Relaxed structures: TaSiC2

A uniaxial stress strained TaSiC2 along [001]. Positive strain is tensile. Indices refer to the conventional cell of the ordered crystal (Pm). The atoms and the rest of the lattice relaxed, so that the only stress is the imposed one.

TaSiC2 (Pm), relaxed in r2SCAN (VASP):
{"group": "Pm", "cell": {"a": 5.666, "b": 3.21, "c": 13.485, "beta": 90.86}, "sites": [["C", "1a", 0.011, 0, 0.4607], ["C", "1a", 0.0121, 0, 0.0705], ["C", "1a", 0.3033, 0, 0.2668], ["C", "1a", 0.3184, 0, 0.8334], ["C", "1a", 0.6661, 0, 0.6359], ["C", "1b", 0.1679, 0.5, 0.6459], ["C", "1b", 0.4739, 0.5, 0.4536], ["C", "1b", 0.5152, 0.5, 0.0528], ["C", "1b", 0.8408, 0.5, 0.2515], ["C", "1b", 0.8665, 0.5, 0.8343], ["Si", "1a", 0.0015, 0, 0.6019], ["Si", "1a", 0.3232, 0, 0.4065], ["Si", "1a", 0.9948, 0, 0.208], ["Si", "1b", 0.1776, 0.5, 0.7889], ["Si", "1b", 0.4943, 0.5, 0.5971], ["Ta", "1a", 0.3338, 0, 0.994], ["Ta", "1a", 0.6705, 0, 0.7957], ["Ta", "1b", 0.4871, 0.5, 0.2031], ["Ta", "1b", 0.8252, 0.5, 0.4037], ["Ta", "1b", 0.8502, 0.5, 0.9956]]}

TaSiC2 (Pm), -0.75% uniaxial strain along [001], relaxed in r2SCAN (VASP):
{"group": "Pm", "cell": {"a": 5.685, "b": 3.214, "c": 13.386, "beta": 90.74}, "sites": [["C", "1a", 0.0099, 0, 0.0696], ["C", "1a", 0.0122, 0, 0.4601], ["C", "1a", 0.3034, 0, 0.2662], ["C", "1a", 0.3177, 0, 0.8334], ["C", "1a", 0.6664, 0, 0.6356], ["C", "1b", 0.1683, 0.5, 0.6457], ["C", "1b", 0.4739, 0.5, 0.4528], ["C", "1b", 0.5129, 0.5, 0.0534], ["C", "1b", 0.8439, 0.5, 0.2514], ["C", "1b", 0.8662, 0.5, 0.8338], ["Si", "1a", 0.002, 0, 0.602], ["Si", "1a", 0.3234, 0, 0.4065], ["Si", "1a", 0.9963, 0, 0.2077], ["Si", "1b", 0.1771, 0.5, 0.7893], ["Si", "1b", 0.4948, 0.5, 0.5971], ["Ta", "1a", 0.3328, 0, 0.9945], ["Ta", "1a", 0.6698, 0, 0.7964], ["Ta", "1b", 0.4889, 0.5, 0.2047], ["Ta", "1b", 0.8261, 0.5, 0.4041], ["Ta", "1b", 0.8475, 0.5, 0.9958]]}

TaSiC2 (Pm), -0.75% uniaxial strain along [001], relaxed in PBE (VASP):
{"group": "Pm", "cell": {"a": 5.713, "b": 3.223, "c": 13.443, "beta": 90.85}, "sites": [["C", "1a", 0.0106, 0, 0.4599], ["C", "1a", 0.0107, 0, 0.0692], ["C", "1a", 0.3033, 0, 0.2661], ["C", "1a", 0.3183, 0, 0.8338], ["C", "1a", 0.6667, 0, 0.6364], ["C", "1b", 0.1684, 0.5, 0.6454], ["C", "1b", 0.4735, 0.5, 0.4531], ["C", "1b", 0.5135, 0.5, 0.0532], ["C", "1b", 0.8435, 0.5, 0.2506], ["C", "1b", 0.8684, 0.5, 0.8342], ["Si", "1a", 0.0012, 0, 0.6021], ["Si", "1a", 0.3227, 0, 0.4066], ["Si", "1a", 0.9959, 0, 0.2077], ["Si", "1b", 0.1781, 0.5, 0.7885], ["Si", "1b", 0.4952, 0.5, 0.5976], ["Ta", "1a", 0.3328, 0, 0.9942], ["Ta", "1a", 0.6702, 0, 0.797], ["Ta", "1b", 0.4887, 0.5, 0.2049], ["Ta", "1b", 0.8242, 0.5, 0.4035], ["Ta", "1b", 0.8473, 0.5, 0.996]]}

TaSiC2 (Pm), -1.5% uniaxial strain along [001], relaxed in r2SCAN (VASP):
{"group": "Pm", "cell": {"a": 5.705, "b": 3.219, "c": 13.285, "beta": 90.64}, "sites": [["C", "1a", 0.0084, 0, 0.0689], ["C", "1a", 0.013, 0, 0.4596], ["C", "1a", 0.303, 0, 0.2654], ["C", "1a", 0.3174, 0, 0.8335], ["C", "1a", 0.6667, 0, 0.6353], ["C", "1b", 0.1686, 0.5, 0.6456], ["C", "1b", 0.4735, 0.5, 0.452], ["C", "1b", 0.5117, 0.5, 0.0538], ["C", "1b", 0.8463, 0.5, 0.2512], ["C", "1b", 0.8661, 0.5, 0.8333], ["Si", "1a", 0.0025, 0, 0.6021], ["Si", "1a", 0.3233, 0, 0.4064], ["Si", "1a", 0.9973, 0, 0.2076], ["Si", "1b", 0.1768, 0.5, 0.7897], ["Si", "1b", 0.4951, 0.5, 0.5971], ["Ta", "1a", 0.332, 0, 0.995], ["Ta", "1a", 0.6693, 0, 0.7969], ["Ta", "1b", 0.4903, 0.5, 0.2062], ["Ta", "1b", 0.8264, 0.5, 0.4045], ["Ta", "1b", 0.8458, 0.5, 0.996]]}

TaSiC2 (Pm), -1.5% uniaxial strain along [001], relaxed in PBE (VASP):
{"group": "Pm", "cell": {"a": 5.734, "b": 3.228, "c": 13.341, "beta": 90.73}, "sites": [["C", "1a", 0.0092, 0, 0.0682], ["C", "1a", 0.0114, 0, 0.4593], ["C", "1a", 0.3026, 0, 0.2654], ["C", "1a", 0.3178, 0, 0.8338], ["C", "1a", 0.667, 0, 0.6362], ["C", "1b", 0.1689, 0.5, 0.6452], ["C", "1b", 0.4733, 0.5, 0.4522], ["C", "1b", 0.5118, 0.5, 0.054], ["C", "1b", 0.8461, 0.5, 0.2504], ["C", "1b", 0.8687, 0.5, 0.8336], ["Si", "1a", 0.0016, 0, 0.6022], ["Si", "1a", 0.3226, 0, 0.4065], ["Si", "1a", 0.997, 0, 0.2074], ["Si", "1b", 0.178, 0.5, 0.7888], ["Si", "1b", 0.4957, 0.5, 0.5976], ["Ta", "1a", 0.3324, 0, 0.9948], ["Ta", "1a", 0.6698, 0, 0.7978], ["Ta", "1b", 0.4899, 0.5, 0.2066], ["Ta", "1b", 0.8248, 0.5, 0.4038], ["Ta", "1b", 0.8447, 0.5, 0.9962]]}

TaSiC2 (Pm), -2.25% uniaxial strain along [001], relaxed in r2SCAN (VASP):
{"group": "Pm", "cell": {"a": 5.725, "b": 3.224, "c": 13.183, "beta": 90.55}, "sites": [["C", "1a", 0.0071, 0, 0.068], ["C", "1a", 0.0137, 0, 0.459], ["C", "1a", 0.3026, 0, 0.2647], ["C", "1a", 0.317, 0, 0.8336], ["C", "1a", 0.6669, 0, 0.6349], ["C", "1b", 0.1689, 0.5, 0.6455], ["C", "1b", 0.4731, 0.5, 0.4511], ["C", "1b", 0.5104, 0.5, 0.0543], ["C", "1b", 0.8488, 0.5, 0.2511], ["C", "1b", 0.866, 0.5, 0.8328], ["Si", "1a", 0.0028, 0, 0.6021], ["Si", "1a", 0.3231, 0, 0.4063], ["Si", "1a", 0.9984, 0, 0.2074], ["Si", "1b", 0.1765, 0.5, 0.7902], ["Si", "1b", 0.4953, 0.5, 0.597], ["Ta", "1a", 0.3315, 0, 0.9957], ["Ta", "1a", 0.6688, 0, 0.7975], ["Ta", "1b", 0.4917, 0.5, 0.2077], ["Ta", "1b", 0.8268, 0.5, 0.4049], ["Ta", "1b", 0.8439, 0.5, 0.9963]]}

TaSiC2 (Pm), -2.25% uniaxial strain along [001], relaxed in PBE (VASP):
{"group": "Pm", "cell": {"a": 5.757, "b": 3.232, "c": 13.24, "beta": 90.64}, "sites": [["C", "1a", 0.0078, 0, 0.0672], ["C", "1a", 0.0122, 0, 0.4587], ["C", "1a", 0.3018, 0, 0.2647], ["C", "1a", 0.3176, 0, 0.8339], ["C", "1a", 0.6672, 0, 0.6359], ["C", "1b", 0.1694, 0.5, 0.6449], ["C", "1b", 0.473, 0.5, 0.4513], ["C", "1b", 0.5102, 0.5, 0.0548], ["C", "1b", 0.8485, 0.5, 0.2501], ["C", "1b", 0.869, 0.5, 0.8331], ["Si", "1a", 0.002, 0, 0.6023], ["Si", "1a", 0.3224, 0, 0.4065], ["Si", "1a", 0.998, 0, 0.2072], ["Si", "1b", 0.178, 0.5, 0.7892], ["Si", "1b", 0.4962, 0.5, 0.5975], ["Ta", "1a", 0.332, 0, 0.9954], ["Ta", "1a", 0.6696, 0, 0.7986], ["Ta", "1b", 0.4912, 0.5, 0.2083], ["Ta", "1b", 0.8252, 0.5, 0.4041], ["Ta", "1b", 0.8422, 0.5, 0.9964]]}

TaSiC2 (Pm), -2.25% uniaxial strain along [001], other dimensions held, relaxed in r2SCAN (VASP):
{"group": "Pm", "cell": {"a": 5.665, "b": 3.209, "c": 13.183, "beta": 90.86}, "sites": [["C", "1a", 0.0092, 0, 0.0692], ["C", "1a", 0.0136, 0, 0.4597], ["C", "1a", 0.3017, 0, 0.2657], ["C", "1a", 0.3175, 0, 0.8331], ["C", "1a", 0.6671, 0, 0.6347], ["C", "1b", 0.1689, 0.5, 0.6455], ["C", "1b", 0.4727, 0.5, 0.452], ["C", "1b", 0.5125, 0.5, 0.0536], ["C", "1b", 0.8456, 0.5, 0.2511], ["C", "1b", 0.8668, 0.5, 0.8331], ["Si", "1a", 0.0026, 0, 0.6023], ["Si", "1a", 0.3233, 0, 0.4067], ["Si", "1a", 0.9958, 0, 0.2079], ["Si", "1b", 0.1776, 0.5, 0.7898], ["Si", "1b", 0.495, 0.5, 0.5972], ["Ta", "1a", 0.3324, 0, 0.9948], ["Ta", "1a", 0.6696, 0, 0.7965], ["Ta", "1b", 0.4884, 0.5, 0.2063], ["Ta", "1b", 0.8262, 0.5, 0.4048], ["Ta", "1b", 0.8468, 0.5, 0.9959]]}

TaSiC2 (Pm), -2.25% uniaxial strain along [001], other dimensions held, relaxed in PBE (VASP):
{"group": "Pm", "cell": {"a": 5.692, "b": 3.219, "c": 13.24, "beta": 90.95}, "sites": [["C", "1a", 0.0101, 0, 0.0686], ["C", "1a", 0.012, 0, 0.4595], ["C", "1a", 0.301, 0, 0.2657], ["C", "1a", 0.3182, 0, 0.8334], ["C", "1a", 0.6673, 0, 0.6355], ["C", "1b", 0.1692, 0.5, 0.6451], ["C", "1b", 0.4725, 0.5, 0.4523], ["C", "1b", 0.5128, 0.5, 0.0537], ["C", "1b", 0.8448, 0.5, 0.2502], ["C", "1b", 0.8696, 0.5, 0.8335], ["Si", "1a", 0.0018, 0, 0.6025], ["Si", "1a", 0.3226, 0, 0.4068], ["Si", "1a", 0.9951, 0, 0.2078], ["Si", "1b", 0.179, 0.5, 0.7889], ["Si", "1b", 0.4957, 0.5, 0.5977], ["Ta", "1a", 0.3328, 0, 0.9945], ["Ta", "1a", 0.6704, 0, 0.7974], ["Ta", "1b", 0.4877, 0.5, 0.2067], ["Ta", "1b", 0.8246, 0.5, 0.4042], ["Ta", "1b", 0.8461, 0.5, 0.9961]]}
